Relaxed structures: GaAlP2

One point defect at a time was put into GaAlP2: Al-on-Ga antisite; Ga interstitial. The perfect cell has 32 atoms. Its lattice was held, and the atoms relaxed.

A neutral Ga interstitial in GaAlP2 (P-4m2), 32-atom cell, relaxed in PBE (VASP):
{"group": "I-42m", "cell": {"a": 11.018, "c": 11.001}, "sites": [["Al", "4d", 0, 0.5, 0.25], ["Al", "4e", 0, 0, 0.2435], ["Al", "8i", 0.2443, 0.2443, 0.2548], ["Ga", "2b", 0, 0, 0.5], ["Ga", "8f", 0, 0.2492, 0], ["Ga", "8g", 0, 0.2604, 0.5], ["P", "8i", 0.1248, 0.1248, 0.1241], ["P", "8i", 0.1301, 0.1301, 0.6312], ["P", "16j", 0.1224, 0.3737, 0.8733]]}
